Relaxed structures: VFeSb

In VFeSb, every V atom was replaced by Nb or Ta. Each began in the structure of VFeSb, and the atoms and the lattice relaxed within its symmetry.

TaFeSb (F-43m), held on the lattice of VFeSb, spin-polarized, relaxed in PBEsol (VASP):
{"group": "F-43m", "cell": {"a": 5.722}, "sites": [["Fe", "4c", 0.25, 0.25, 0.25], ["Sb", "4b", 0, 0, 0.5], ["Ta", "4a", 0, 0, 0]]}
